Relaxed structures from a DFT study of As on Ta's site in Ta3N5 (Cmcm)

They can include metastable forms and reference structures, such as a clean host or a free molecule. Learned potentials proposed many of the starting structures, and made any amorphous part.

A periodic cell (AsN50Ta29), relaxed in r2SCAN:
80
Lattice="0 -10.2616 0 0 0 10.2984 -9.6807 -5.1308 0" pbc="T T T"
Ta -7.754 -11.641 0.627
Ta -3.874 -11.645 0.621
Ta -5.795 -6.515 0.627
Ta -1.919 -6.515 0.628
Ta -9.676 -6.466 0.662
N -5.826 -12.227 0.788
N -7.743 -7.096 0.756
N -3.853 -7.096 0.784
N -1.934 -1.959 0.759
N -9.679 -12.262 0.888
N -7.743 -9.775 1.226
N -3.881 -9.793 1.214
N -0.001 -9.723 1.248
N -5.796 -4.661 1.216
N -1.946 -4.645 1.224
N -7.792 -12.833 2.573
Ta -3.847 -8.29 2.572
As -0.005 -8.342 2.575
Ta -7.741 -8.242 2.573
N -1.895 -7.699 2.57
N -5.807 -7.567 2.571
Ta -5.849 -3.155 2.57
Ta -1.962 -3.115 2.57
N -3.872 -2.443 2.571
N 0.001 -2.388 2.572
N -7.731 -9.775 3.923
N -3.883 -9.792 3.931
N 0 -9.726 3.902
N -5.788 -4.66 3.93
N -1.938 -4.644 3.922
N -0.002 -7.132 4.246
N -5.828 -12.228 4.354
N -7.743 -7.095 4.384
N -3.854 -7.097 4.357
N -1.937 -1.96 4.382
Ta -7.756 -11.644 4.516
Ta -3.878 -11.644 4.525
Ta -9.679 -6.469 4.495
Ta -5.799 -6.512 4.521
Ta -1.921 -6.512 4.518
Ta -7.751 -8.885 5.754
Ta -3.866 -8.893 5.764
Ta -0.001 -8.873 5.765
Ta -5.814 -3.764 5.763
Ta -1.928 -3.752 5.751
N -7.745 -13.403 5.908
N -9.677 -8.257 5.901
N -5.801 -8.289 5.906
N -1.931 -8.269 5.907
N -3.874 -3.159 5.905
N -7.791 -10.742 6.358
N -3.868 -10.742 6.372
N -5.816 -5.611 6.372
N -1.898 -5.609 6.358
N -0.006 -0.454 6.351
N -9.677 -12.949 7.723
N -5.808 -12.948 7.721
Ta -7.735 -12.262 7.723
Ta -3.858 -12.274 7.723
N -7.745 -7.821 7.724
N -3.866 -7.817 7.722
Ta -9.668 -7.124 7.725
Ta -5.796 -7.141 7.724
Ta -1.92 -7.129 7.722
N -1.927 -2.685 7.721
N -7.775 -10.742 9.085
N -3.866 -10.742 9.069
N -9.679 -5.585 9.097
N -5.808 -5.611 9.071
N -1.887 -5.608 9.083
N -7.745 -13.405 9.537
N -9.679 -8.261 9.541
N -5.802 -8.29 9.542
N -1.933 -8.27 9.537
N -3.875 -3.159 9.539
Ta -7.753 -8.882 9.691
Ta -3.869 -8.893 9.677
Ta -0.003 -8.87 9.677
Ta -5.816 -3.763 9.678
Ta -1.93 -3.752 9.69

A periodic cell (AsN50Ta29, charge +2), relaxed in r2SCAN:
80
Lattice="0 -10.2616 0 0 0 10.2984 -9.6807 -5.1308 0" pbc="T T T"
Ta -1.864 -6.424 0.489
Ta -3.913 -11.658 0.625
Ta -7.818 -11.643 0.576
N -0.025 -7.067 0.56
Ta -9.674 -6.518 0.587
Ta -5.787 -6.513 0.593
N -1.952 -1.95 0.742
N -5.857 -12.257 0.79
N -7.729 -7.082 0.766
N -3.76 -7.091 0.974
N -9.651 -14.862 1.192
N -7.853 -9.794 1.2
N -3.914 -9.807 1.213
N -5.807 -4.678 1.223
N -1.89 -4.619 1.214
N -5.903 -7.727 2.549
As -9.384 -13.83 2.583
N -7.846 -12.846 2.572
Ta -7.856 -8.31 2.554
Ta -4.124 -8.299 2.569
Ta -5.823 -3.163 2.559
Ta -1.971 -3.109 2.563
N -3.889 -2.446 2.563
N -0.035 -2.377 2.569
N -0.873 -7.418 3.136
N -7.777 -9.796 3.919
N -3.857 -9.799 3.936
N -5.822 -4.667 3.928
N -2.006 -4.606 3.933
N -9.494 -14.897 4.001
N -3.872 -7.096 4.233
N -5.852 -12.224 4.326
N -7.742 -7.115 4.365
N -0.091 -7.044 4.351
N -1.946 -1.949 4.391
Ta -7.77 -11.645 4.533
Ta -3.892 -11.645 4.513
Ta -9.672 -6.526 4.547
Ta -5.839 -6.504 4.568
Ta -2.023 -6.423 4.59
Ta -7.747 -8.891 5.755
Ta -3.875 -8.931 5.76
Ta -5.83 -3.75 5.755
Ta -1.949 -3.696 5.769
N -7.761 -13.396 5.906
Ta -0.017 -8.881 5.853
N -9.675 -8.25 5.894
N -5.805 -8.283 5.893
N -1.961 -8.283 5.92
N -3.896 -3.14 5.898
N -7.797 -10.745 6.351
N -3.908 -10.748 6.375
N -5.82 -5.611 6.368
N -1.962 -5.572 6.389
N -0.06 -0.474 6.377
N -5.81 -12.967 7.712
Ta -7.716 -12.259 7.714
Ta -3.884 -12.273 7.719
N -7.743 -7.833 7.727
N -3.893 -7.826 7.711
N -0.012 -7.792 7.708
Ta -9.668 -7.116 7.736
Ta -5.789 -7.148 7.725
Ta -1.982 -7.137 7.692
N -1.935 -2.687 7.725
N -1.978 -5.564 9.049
N -7.679 -10.728 9.054
N -3.887 -10.744 9.062
N -5.763 -5.624 9.081
N -0.025 -0.457 9.089
N -7.743 -13.43 9.492
N -1.973 -8.272 9.489
N -3.894 -3.141 9.539
Ta -0.025 -8.817 9.614
N -5.783 -8.276 9.565
N -9.672 -8.24 9.56
Ta -7.729 -8.88 9.664
Ta -3.865 -8.932 9.687
Ta -5.827 -3.756 9.684
Ta -1.952 -3.683 9.68

A periodic cell (AsN50Ta29, charge +4), relaxed in r2SCAN:
80
Lattice="0 -10.2616 0 0 0 10.2984 -9.6807 -5.1308 0" pbc="T T T"
Ta -7.686 -11.639 0.634
Ta -3.876 -11.634 0.647
Ta -9.679 -6.831 0.575
Ta -5.798 -6.507 0.642
Ta -1.991 -6.508 0.638
N -5.814 -12.231 0.781
N -7.72 -7.118 0.775
N -3.865 -7.105 0.775
N -1.962 -1.991 0.769
N -0.001 -7.226 0.892
N -7.719 -9.783 1.21
N -3.846 -9.782 1.242
N -5.832 -4.652 1.241
N -1.97 -4.652 1.212
N -0.002 -9.976 1.358
N -7.781 -12.629 2.614
N -0.011 -9.701 2.571
Ta -7.7 -8.283 2.582
Ta -3.859 -8.262 2.593
As -0.004 -7.79 2.644
N -5.776 -7.582 2.582
N -1.903 -7.484 2.614
Ta -2.001 -3.154 2.583
Ta -5.841 -3.131 2.594
N -3.906 -2.457 2.582
N -0.003 -2.5 2.562
N -3.851 -9.766 3.944
N -5.825 -4.635 3.946
N -7.714 -9.781 3.953
N -1.96 -4.649 3.954
N -7.722 -7.079 4.349
N -5.804 -12.216 4.399
N -0.001 -7.255 4.388
N -3.876 -7.09 4.401
N -1.958 -1.952 4.355
Ta -3.867 -11.618 4.531
Ta -5.808 -6.489 4.535
Ta -7.669 -11.631 4.569
Ta -9.678 -6.747 4.569
Ta -2.011 -6.5 4.566
Ta -7.699 -8.903 5.788
Ta -3.878 -8.895 5.787
N -9.675 -8.223 5.834
Ta -5.803 -3.766 5.787
Ta -1.987 -3.766 5.785
N -7.729 -13.4 5.939
N -5.807 -8.286 5.924
N -1.947 -8.263 5.935
N -3.871 -3.158 5.926
Ta -0.001 -8.732 6.018
N -0.003 -0.389 6.148
N -7.758 -10.73 6.41
N -3.87 -10.738 6.38
N -5.803 -5.608 6.382
N -1.93 -5.596 6.412
N -5.788 -12.925 7.742
Ta -3.839 -12.243 7.737
N -7.779 -7.78 7.712
N -3.882 -7.799 7.745
Ta -5.817 -7.115 7.735
Ta -9.667 -7.028 7.732
N -1.891 -2.65 7.71
Ta -7.649 -12.254 7.758
N 0 -7.863 7.782
Ta -2.008 -7.115 7.756
N -7.755 -10.756 9.089
N -3.874 -10.747 9.095
N -5.805 -5.616 9.092
N -1.914 -5.624 9.091
N -9.678 -5.61 9.153
N -9.677 -8.3 9.492
N -5.804 -8.3 9.537
N -3.877 -3.175 9.533
N -7.753 -13.427 9.559
Ta -0.003 -8.853 9.648
N -1.922 -8.299 9.565
Ta -7.704 -8.914 9.663
Ta -3.875 -8.907 9.7
Ta -5.808 -3.781 9.704
Ta -1.985 -3.779 9.668

A periodic cell (AsN50Ta29, charge -2), relaxed in r2SCAN:
80
Lattice="0 -10.2616 0 0 0 10.2984 -9.6807 -5.1308 0" pbc="T T T"
Ta -7.784 -11.652 0.637
Ta -3.877 -11.616 0.622
Ta -9.674 -6.5 0.595
Ta -5.82 -6.5 0.61
N -7.753 -7.125 0.744
N -3.917 -7.116 0.697
N -0.013 -7.07 0.661
Ta -1.92 -6.526 0.677
N -5.809 -12.229 0.764
N -1.935 -1.937 0.767
N -9.547 -14.912 1.177
N -7.765 -9.787 1.229
N -3.879 -9.766 1.226
N -5.809 -4.65 1.221
N -1.944 -4.635 1.223
As -9.558 -13.619 2.572
N -7.734 -12.724 2.574
Ta -7.772 -8.251 2.573
Ta -3.907 -8.2 2.573
N -5.84 -7.511 2.571
N -2.104 -7.385 2.573
Ta -5.811 -3.113 2.572
Ta -1.943 -3.102 2.57
N -3.866 -2.423 2.571
N 0.001 -2.44 2.57
N -7.754 -9.785 3.919
N -3.878 -9.766 3.92
N -5.807 -4.65 3.926
N -1.939 -4.633 3.925
N -9.544 -14.909 3.967
N -5.808 -12.23 4.379
N -7.755 -7.124 4.396
N -3.92 -7.116 4.445
N -1.937 -1.934 4.372
Ta -7.785 -11.652 4.509
Ta -3.877 -11.615 4.528
N -0.013 -7.067 4.485
Ta -5.825 -6.499 4.538
Ta -1.923 -6.524 4.467
Ta -9.68 -6.496 4.56
Ta -7.762 -8.904 5.764
Ta -3.884 -8.875 5.763
Ta 0 -8.86 5.765
Ta -5.807 -3.753 5.76
Ta -1.951 -3.784 5.761
N -7.73 -13.423 5.924
N -5.832 -8.302 5.932
N -1.949 -8.292 5.914
N -3.871 -3.154 5.904
N -0.013 -3.158 5.903
N -7.739 -10.743 6.374
N -3.885 -10.739 6.371
N -5.83 -5.605 6.377
N -1.984 -5.603 6.381
N -0.042 -0.475 6.384
N -5.794 -12.957 7.722
Ta -7.729 -12.264 7.723
Ta -3.86 -12.269 7.724
N -7.767 -7.823 7.723
N -3.889 -7.819 7.723
N 0 -7.774 7.719
Ta -5.824 -7.15 7.722
Ta -1.942 -7.123 7.721
N -1.947 -2.692 7.723
Ta -0.015 -2.009 7.729
N -7.723 -10.744 9.071
N -3.882 -10.74 9.073
N -5.832 -5.606 9.063
N -1.974 -5.605 9.065
N -0.038 -0.476 9.057
N -7.732 -13.424 9.521
N -5.832 -8.302 9.514
N -1.949 -8.296 9.529
N -3.873 -3.158 9.542
N -0.014 -3.167 9.534
Ta -7.761 -8.904 9.68
Ta -3.885 -8.874 9.678
Ta -0.002 -8.861 9.679
Ta -5.811 -3.757 9.681
Ta -1.954 -3.784 9.682

A periodic cell (AsN50Ta29, charge -1, atomic moments summing to 0.8 μB), relaxed in r2SCAN:
80
Lattice="0 -10.2616 0 0 0 10.2984 -9.6807 -5.1308 0" pbc="T T T"
Ta -7.767 -11.648 0.637
Ta -3.874 -11.636 0.619
Ta -9.679 -6.477 0.627
Ta -5.804 -6.505 0.624
Ta -1.912 -6.52 0.637
N -5.813 -12.23 0.769
N -7.747 -7.096 0.754
N -3.873 -7.108 0.754
N -0.004 -7.103 0.765
N -1.933 -1.956 0.758
N -9.679 -14.872 1.215
N -7.752 -9.777 1.225
N -3.878 -9.786 1.219
N -5.804 -4.653 1.218
N -1.942 -4.646 1.223
As -9.676 -13.524 2.57
N -7.762 -12.754 2.567
Ta -3.867 -8.258 2.569
Ta -7.758 -8.243 2.571
N -1.942 -7.603 2.574
N -5.816 -7.546 2.568
Ta -5.835 -3.126 2.57
Ta -1.951 -3.113 2.568
N -3.868 -2.434 2.57
N 0 -2.418 2.568
N -9.676 -14.871 3.926
N -7.744 -9.777 3.918
N -3.881 -9.785 3.924
N -5.801 -4.654 3.925
N -1.935 -4.643 3.92
N -5.815 -12.231 4.369
N -7.749 -7.097 4.383
N -3.876 -7.107 4.383
N -0.002 -7.102 4.375
N -1.936 -1.954 4.377
Ta -7.769 -11.645 4.51
Ta -3.877 -11.635 4.525
Ta -5.807 -6.506 4.52
Ta -1.915 -6.52 4.499
Ta -0.003 -1.342 4.522
Ta -7.754 -8.892 5.754
Ta -3.876 -8.886 5.759
Ta -0.001 -8.861 5.762
Ta -5.809 -3.759 5.761
Ta -1.934 -3.769 5.753
N -7.736 -13.415 5.914
N -5.812 -8.292 5.909
N -1.942 -8.279 5.912
N -3.868 -3.158 5.904
N -0.002 -3.139 5.896
N -7.759 -10.739 6.364
N -3.873 -10.741 6.37
N -5.814 -5.61 6.369
N -1.936 -5.607 6.369
N -0.006 -0.463 6.363
N -5.798 -12.953 7.721
N -9.678 -12.918 7.718
Ta -7.729 -12.259 7.723
Ta -3.854 -12.272 7.721
N -7.75 -7.822 7.719
N -3.878 -7.823 7.72
Ta -9.673 -7.129 7.726
Ta -5.806 -7.146 7.72
Ta -1.929 -7.127 7.718
N -1.931 -2.687 7.721
N -7.748 -10.74 9.074
N -3.87 -10.742 9.07
N -9.678 -5.593 9.074
N -5.811 -5.612 9.066
N -1.927 -5.607 9.075
N -7.737 -13.415 9.528
N -5.813 -8.292 9.532
N -1.942 -8.284 9.526
N -3.87 -3.162 9.537
N -0.002 -3.144 9.539
Ta -7.754 -8.894 9.684
Ta -3.876 -8.885 9.678
Ta -0.005 -8.862 9.678
Ta -5.812 -3.763 9.676
Ta -1.938 -3.765 9.685

A periodic cell (AsN50Ta29, charge +3, atomic moments summing to 0.7 μB), relaxed in r2SCAN:
80
Lattice="0 -10.2616 0 0 0 10.2984 -9.6807 -5.1308 0" pbc="T T T"
Ta -1.87 -6.428 0.486
Ta -3.919 -11.659 0.621
Ta -7.813 -11.646 0.567
N -0.031 -7.09 0.623
Ta -9.672 -6.544 0.579
Ta -5.786 -6.518 0.59
N -1.955 -1.962 0.739
N -5.861 -12.259 0.791
N -7.727 -7.099 0.759
N -3.76 -7.093 0.971
N -9.612 -14.894 1.197
N -7.848 -9.802 1.203
N -3.915 -9.809 1.213
N -5.806 -4.682 1.22
N -1.896 -4.627 1.221
Ta -7.844 -8.317 2.55
N -5.906 -7.726 2.547
As -9.304 -13.881 2.574
N -7.814 -12.86 2.602
Ta -4.13 -8.298 2.563
Ta -5.799 -3.175 2.559
Ta -1.977 -3.104 2.558
N -3.886 -2.434 2.566
N -0.033 -2.368 2.58
N -0.829 -7.426 3.13
N -7.767 -9.79 3.921
N -3.83 -9.784 3.941
N -5.816 -4.662 3.933
N -2.022 -4.59 3.937
N -9.519 -14.884 4.022
N -3.881 -7.087 4.228
N -0.141 -6.856 4.155
N -5.845 -12.207 4.33
N -7.743 -7.116 4.364
N -1.949 -1.951 4.393
Ta -7.737 -11.641 4.511
Ta -3.889 -11.629 4.516
Ta -9.667 -6.554 4.525
Ta -5.84 -6.503 4.568
Ta -2.078 -6.363 4.647
Ta -7.742 -8.891 5.765
Ta -3.864 -8.922 5.769
Ta -5.844 -3.751 5.759
Ta -1.969 -3.658 5.783
N -7.79 -13.387 5.869
Ta -0.025 -8.952 5.893
N -5.798 -8.288 5.887
N -9.677 -8.231 5.893
N -1.923 -8.238 5.883
N -3.911 -3.124 5.897
N -7.809 -10.749 6.343
N -3.892 -10.737 6.379
N -5.833 -5.611 6.37
N -2.027 -5.543 6.414
N -0.056 -0.49 6.408
N -5.829 -12.97 7.705
Ta -7.733 -12.259 7.704
Ta -3.902 -12.272 7.722
N -7.736 -7.846 7.726
N -3.879 -7.826 7.698
N -0.012 -7.817 7.716
Ta -5.785 -7.152 7.726
Ta -1.975 -7.138 7.709
N -1.943 -2.694 7.726
Ta -9.665 -7.143 7.756
N -1.952 -5.568 9.049
N -7.696 -10.738 9.055
N -3.891 -10.748 9.062
N -5.768 -5.628 9.08
N -0.034 -0.468 9.092
N -7.752 -13.43 9.498
N -1.967 -8.274 9.492
N -3.902 -3.146 9.534
Ta -0.022 -8.832 9.631
N -9.672 -8.256 9.56
N -5.775 -8.283 9.559
Ta -7.72 -8.888 9.667
Ta -3.86 -8.938 9.691
Ta -5.836 -3.76 9.682
Ta -1.962 -3.688 9.684

A periodic cell (AsN50Ta29), relaxed in r2SCAN:
80
Lattice="0 -10.2616 0 0 0 10.2984 -9.6807 -5.1308 0" pbc="T T T"
Ta -7.742 -11.63 0.633
Ta -3.876 -11.633 0.602
Ta -9.678 -6.499 0.643
Ta -5.798 -6.508 0.605
Ta -1.928 -6.5 0.634
N -5.808 -12.235 0.749
N -3.871 -7.106 0.748
N -9.68 -12.231 0.767
N -7.74 -7.106 0.753
N -1.942 -1.973 0.754
N -7.725 -9.775 1.225
N -3.871 -9.783 1.212
N -5.816 -4.653 1.211
N -1.952 -4.642 1.225
N -0.002 -9.794 1.285
N -7.734 -12.698 2.556
Ta -3.873 -8.252 2.574
Ta -7.732 -8.242 2.576
Ta -0.012 -8.233 2.614
N -5.797 -7.56 2.568
N -1.95 -7.567 2.556
Ta -5.83 -3.123 2.578
Ta -1.966 -3.111 2.58
N -3.886 -2.43 2.571
N 0 -2.411 2.59
N -7.712 -9.761 3.925
N -3.869 -9.794 3.914
N -5.806 -4.662 3.915
N -1.962 -4.63 3.925
N -9.679 -14.808 4.097
N -0.002 -6.947 4.256
N -5.834 -12.26 4.406
N -7.728 -7.089 4.375
N -3.849 -7.129 4.399
N -1.949 -1.96 4.38
Ta -7.784 -11.623 4.525
Ta -3.89 -11.647 4.522
Ta -9.676 -6.51 4.503
Ta -5.784 -6.511 4.529
Ta -1.895 -6.49 4.527
Ta -7.727 -8.883 5.765
Ta -3.809 -8.905 5.752
Ta -5.869 -3.772 5.759
Ta -1.951 -3.75 5.767
N -7.878 -13.456 5.889
As -0.002 -9.021 5.88
N -5.777 -8.316 5.909
N -1.798 -8.325 5.888
N -9.676 -8.212 5.875
N -3.895 -3.189 5.906
N -3.84 -10.753 6.363
N -7.758 -10.739 6.369
N -5.835 -5.622 6.368
N -1.925 -5.609 6.37
N 0 -0.485 6.399
N -5.85 -12.95 7.672
Ta -7.76 -12.271 7.733
Ta -3.871 -12.291 7.707
N -0.001 -7.918 7.713
N -7.737 -7.831 7.722
N -3.825 -7.83 7.683
Ta -5.79 -7.162 7.711
Ta -9.672 -7.112 7.729
Ta -1.903 -7.14 7.74
N -1.935 -2.691 7.715
N -7.787 -10.745 9.072
N -3.873 -10.749 9.058
N -9.676 -5.608 9.102
N -5.803 -5.618 9.06
N -1.899 -5.612 9.073
N -7.748 -13.42 9.543
N -5.794 -8.3 9.515
N -1.929 -8.286 9.549
N -3.884 -3.17 9.509
N 0 -3.161 9.539
Ta -7.752 -8.887 9.672
Ta -3.863 -8.897 9.675
Ta 0 -8.889 9.704
Ta -5.821 -3.768 9.681
Ta -1.935 -3.756 9.679

A periodic cell (AsN50Ta29, charge +2), relaxed in r2SCAN:
80
Lattice="0 -10.2616 0 0 0 10.2984 -9.6807 -5.1308 0" pbc="T T T"
Ta -7.749 -11.661 0.647
Ta -3.893 -11.641 0.637
Ta -5.78 -6.515 0.638
Ta -1.92 -6.528 0.645
N -9.679 -12.297 0.741
Ta -9.674 -6.546 0.656
N -5.829 -12.257 0.767
N -7.732 -7.118 0.758
N -3.848 -7.121 0.77
N -1.947 -1.983 0.758
N -9.679 -14.943 1.184
N -7.712 -9.811 1.244
N -3.84 -9.793 1.242
N -5.839 -4.664 1.242
N -1.969 -4.675 1.244
N 0 -2.477 2.513
N -7.771 -12.66 2.599
Ta -7.684 -8.284 2.555
Ta -3.846 -8.262 2.588
Ta -0.009 -8.31 2.581
N -5.772 -7.6 2.568
N -1.907 -7.516 2.602
Ta -5.853 -3.135 2.592
Ta -2.01 -3.147 2.554
N -3.911 -2.463 2.571
N -0.012 -9.895 3.811
N -7.791 -9.787 3.94
N -3.845 -9.787 3.942
N -5.833 -4.657 3.945
N -1.881 -4.652 3.938
N -7.709 -7.153 4.345
N -1.966 -2.021 4.349
N -5.813 -12.229 4.407
N -3.867 -7.1 4.404
Ta -9.673 -6.689 4.376
Ta -3.863 -11.647 4.541
N -0.004 -7.237 4.531
Ta -1.978 -6.485 4.545
Ta -7.698 -11.62 4.555
Ta -5.807 -6.513 4.551
N -0.031 -10.079 5.248
Ta -7.724 -8.862 5.783
Ta -3.827 -8.91 5.772
Ta -5.849 -3.775 5.779
Ta -1.954 -3.731 5.778
As -0.004 -8.431 5.938
N -5.796 -8.3 5.925
N -3.876 -3.174 5.92
N -7.759 -13.392 5.963
N -1.922 -8.255 5.972
N -9.673 -8.092 5.953
N -3.834 -10.756 6.381
N -7.73 -10.707 6.389
N -5.842 -5.624 6.386
N -1.961 -5.574 6.388
N 0 -7.804 7.648
N -5.789 -12.947 7.729
Ta -3.857 -12.277 7.734
N -3.886 -7.813 7.744
Ta -5.807 -7.148 7.738
Ta -7.641 -12.238 7.752
N -7.724 -7.862 7.772
Ta -2.027 -7.102 7.751
N -1.947 -2.713 7.764
Ta -9.675 -7.297 7.938
N -9.678 -5.644 8.965
N -3.875 -10.759 9.092
N -7.711 -10.749 9.098
N -5.806 -5.631 9.093
N -1.96 -5.612 9.1
N -7.762 -13.432 9.507
N -1.913 -8.297 9.512
N -9.678 -8.357 9.57
N -5.772 -8.312 9.564
N -3.905 -3.182 9.555
Ta -7.662 -8.919 9.706
Ta -3.846 -8.913 9.701
Ta -0.001 -8.905 9.671
Ta -5.834 -3.786 9.705
Ta -2.019 -3.784 9.713

A periodic cell (AsN50Ta29, charge +4), relaxed in r2SCAN:
80
Lattice="0 -10.2616 0 0 0 10.2984 -9.6807 -5.1308 0" pbc="T T T"
Ta -7.742 -11.592 0.642
Ta -3.896 -11.634 0.623
Ta -9.662 -6.531 0.625
Ta -5.798 -6.487 0.627
N -0.011 -7.079 0.745
Ta -1.978 -6.478 0.685
N -5.831 -12.227 0.774
N -7.732 -7.112 0.78
N -3.89 -7.085 0.78
N -1.945 -1.962 0.758
N -7.739 -9.763 1.242
N -3.865 -9.772 1.222
N -5.84 -4.633 1.229
N -1.93 -4.617 1.237
N -9.63 -14.923 1.259
Ta -0.011 -8.242 2.453
N -1.96 -7.518 2.542
N -7.78 -12.679 2.597
Ta -3.892 -8.28 2.593
Ta -7.762 -8.247 2.602
N -5.804 -7.577 2.608
Ta -5.836 -3.105 2.574
Ta -1.976 -3.074 2.575
N -3.903 -2.41 2.589
N -0.018 -2.353 2.598
N -7.883 -9.825 3.924
N -3.924 -9.799 3.917
N -5.762 -4.656 3.926
N -1.975 -4.626 3.889
N -0.383 -9.644 3.999
N -0.103 -7.324 4.447
N -7.764 -7.085 4.389
Ta -1.976 -6.427 4.404
N -1.965 -2.024 4.43
N -5.86 -12.253 4.452
Ta -7.773 -11.692 4.55
Ta -3.89 -11.631 4.545
N -3.835 -7.179 4.497
Ta -5.838 -6.493 4.493
Ta -0.049 -1.331 4.494
N -0.684 -8.59 4.941
Ta -7.856 -8.924 5.75
Ta -4.093 -8.882 5.763
Ta -5.767 -3.804 5.78
Ta -1.951 -3.761 5.805
N -5.894 -8.412 5.909
N -3.864 -3.193 5.937
N -0.04 -3.038 5.879
N -7.742 -13.483 5.976
N -1.861 -5.728 6.283
As -9.316 -14.17 6.397
N -7.863 -10.764 6.364
N -3.818 -10.739 6.372
N -5.843 -5.658 6.353
N -9.542 -5.629 6.389
N -3.774 -7.793 7.545
N -5.79 -12.877 7.722
Ta -3.842 -12.236 7.73
N -0.062 -7.869 7.696
N -7.74 -7.834 7.727
N -1.923 -2.728 7.73
Ta -7.633 -12.186 7.795
Ta -9.667 -7.145 7.771
Ta -5.823 -7.13 7.753
Ta -1.968 -6.971 7.851
N -7.696 -10.706 9.096
N -3.844 -10.729 9.084
N -5.809 -5.606 9.073
N -1.999 -5.561 9.1
N -0.03 -0.461 9.079
N -7.769 -13.417 9.501
N -5.763 -8.272 9.506
N -9.668 -8.264 9.564
N -1.939 -8.255 9.564
N -3.891 -3.142 9.551
Ta -3.842 -8.902 9.723
Ta -0.017 -8.891 9.726
Ta -7.715 -8.845 9.7
Ta -5.824 -3.75 9.7
Ta -1.963 -3.683 9.727

A periodic cell (AsN50Ta29, charge -2), relaxed in r2SCAN:
80
Lattice="0 -10.2616 0 0 0 10.2984 -9.6807 -5.1308 0" pbc="T T T"
Ta -7.731 -11.633 0.601
Ta -3.859 -11.633 0.612
Ta -5.814 -6.505 0.614
Ta -1.936 -6.507 0.605
Ta 0 -1.357 0.609
N -9.679 -12.217 0.736
N -5.798 -12.232 0.75
N -3.882 -7.101 0.747
N -7.752 -7.094 0.755
N -1.933 -1.963 0.755
N -7.744 -9.787 1.223
N -3.888 -9.783 1.219
N -0.004 -9.776 1.227
N -5.798 -4.651 1.217
N -1.947 -4.656 1.218
N -5.819 -7.571 2.55
N -0.004 -2.459 2.549
N -7.731 -12.703 2.554
Ta -7.759 -8.263 2.566
Ta -3.892 -8.247 2.562
Ta -0.011 -8.234 2.573
N -1.951 -7.579 2.554
Ta -5.815 -3.115 2.569
Ta -1.946 -3.132 2.572
N -3.868 -2.432 2.557
N -9.659 -14.901 3.916
N -7.728 -9.791 3.92
N -3.881 -9.782 3.913
N -5.799 -4.656 3.91
N -1.947 -4.656 3.919
N 0 -7.032 4.309
N -5.795 -12.243 4.37
N -7.743 -7.11 4.362
N -3.892 -7.097 4.354
N -1.934 -1.969 4.368
Ta -7.763 -11.671 4.541
Ta -3.863 -11.629 4.528
Ta -9.673 -6.487 4.5
Ta -5.814 -6.502 4.534
Ta -1.919 -6.543 4.55
Ta -7.752 -8.91 5.739
Ta -1.927 -3.779 5.742
As -9.65 -14.164 5.752
Ta -3.866 -8.876 5.76
Ta -5.804 -3.749 5.755
N -7.705 -13.403 5.913
N -9.675 -8.347 5.902
N -5.817 -8.28 5.909
N -1.988 -8.247 5.905
N -3.855 -3.156 5.902
N -9.643 -5.694 6.336
N -7.72 -10.75 6.375
N -3.861 -10.745 6.365
N -5.822 -5.614 6.368
N -1.952 -5.612 6.379
N -5.78 -12.972 7.727
Ta -7.743 -12.3 7.691
Ta -3.858 -12.28 7.71
N -7.749 -7.846 7.73
N -3.897 -7.843 7.746
Ta -5.814 -7.156 7.714
Ta -1.917 -7.17 7.694
Ta -9.673 -7.137 7.702
N -1.925 -2.703 7.721
N -9.678 -12.893 7.81
N -7.733 -10.744 9.071
N -3.873 -10.745 9.062
N -5.807 -5.616 9.063
N -1.945 -5.614 9.07
N -0.002 -0.476 9.061
N -7.725 -13.432 9.543
N -5.822 -8.292 9.544
N -1.952 -8.304 9.545
N -3.86 -3.159 9.54
N -0.001 -3.161 9.548
Ta -7.761 -8.898 9.663
Ta -3.888 -8.89 9.663
Ta -0.005 -8.866 9.651
Ta -5.802 -3.763 9.666
Ta -1.935 -3.768 9.662

A periodic cell (AsN50Ta29, charge -1, atomic moments summing to 0.8 μB), relaxed in r2SCAN:
80
Lattice="0 -10.2616 0 0 0 10.2984 -9.6807 -5.1308 0" pbc="T T T"
Ta -7.733 -11.63 0.61
Ta -3.866 -11.634 0.604
Ta -9.679 -6.489 0.619
Ta -5.807 -6.505 0.607
Ta -1.935 -6.502 0.613
N -9.679 -12.22 0.746
N -5.802 -12.234 0.749
N -3.877 -7.104 0.746
N -7.747 -7.098 0.753
N -1.936 -1.966 0.755
N -7.735 -9.78 1.219
N -3.877 -9.784 1.212
N -5.807 -4.652 1.211
N -1.949 -4.649 1.218
N -0.002 -9.78 1.252
N -7.736 -12.695 2.555
Ta -7.746 -8.255 2.564
Ta -3.881 -8.252 2.563
Ta -0.012 -8.234 2.578
N -5.807 -7.571 2.556
N -1.947 -7.567 2.553
Ta -5.825 -3.121 2.569
Ta -1.956 -3.125 2.569
N -3.879 -2.438 2.562
N -0.002 -2.433 2.567
N -7.737 -9.782 3.92
N -3.874 -9.792 3.91
N -5.806 -4.663 3.91
N -1.937 -4.649 3.92
N -9.673 -14.863 3.993
N -0.001 -7.033 4.312
N -5.816 -12.253 4.388
N -7.735 -7.105 4.364
N -3.868 -7.118 4.377
N -1.943 -1.97 4.369
Ta -7.773 -11.653 4.531
Ta -3.877 -11.643 4.521
Ta -9.677 -6.518 4.496
Ta -5.799 -6.512 4.528
Ta -1.907 -6.523 4.535
Ta -7.739 -8.902 5.749
As -9.671 -14.152 5.758
Ta -3.837 -8.898 5.755
Ta -5.835 -3.766 5.756
Ta -1.939 -3.771 5.751
N -7.786 -13.442 5.903
N -9.675 -8.266 5.879
N -5.8 -8.303 5.904
N -1.895 -8.303 5.896
N -3.872 -3.178 5.899
N -3.853 -10.755 6.36
N -7.737 -10.749 6.37
N -9.669 -5.638 6.354
N -5.823 -5.624 6.364
N -1.941 -5.616 6.371
N -5.809 -12.971 7.7
Ta -7.756 -12.293 7.707
Ta -3.865 -12.289 7.705
N -7.746 -7.835 7.721
N -3.865 -7.846 7.712
Ta -5.801 -7.163 7.709
Ta -1.903 -7.162 7.713
Ta -9.674 -7.11 7.71
N -1.928 -2.696 7.715
N -9.678 -12.947 7.781
N -7.757 -10.743 9.068
N -3.876 -10.749 9.057
N -5.802 -5.619 9.057
N -1.924 -5.613 9.067
N 0 -0.471 9.076
N -7.731 -13.426 9.544
N -5.811 -8.295 9.528
N -1.944 -8.296 9.546
N -3.869 -3.164 9.525
N 0 -3.153 9.539
Ta -7.758 -8.892 9.66
Ta -3.878 -8.894 9.66
Ta -0.002 -8.866 9.665
Ta -5.809 -3.767 9.665
Ta -1.933 -3.763 9.662
